Relaxed structures: MnSiSb2

Films of MnSiSb2 with (11-20) faces were cut to different thicknesses. Each has the bulk's composition, and bare surfaces. Indices refer to the conventional cell of the ordered crystal (P3m1). The in-plane lattice was held at the bulk's, and all atoms relaxed.

The (11-20) surface of MnSiSb2 (P3m1), 8.1 Å film, spin-polarized, relaxed in PBEsol (VASP):
16
Lattice="7.5317 0 0 0 6.9768 0 0 0 19.0397" pbc="T T F"
Sb 5.412 5.856 6.419
Sb 0.924 4.159 6.657
Si 3.507 4.374 7.419
Mn 0.073 2.322 8.225
Sb 5.004 2.266 8.335
Mn 6.682 4.813 8.547
Si 3.81 6.512 8.473
Sb 0.949 6.908 8.69
Sb 0.949 3.42 10.349
Mn 6.682 1.324 10.492
Si 3.81 3.023 10.567
Sb 5.004 5.754 10.705
Mn 0.073 5.81 10.815
Si 3.507 0.886 11.621
Sb 0.924 0.67 12.382
Sb 5.412 2.368 12.621
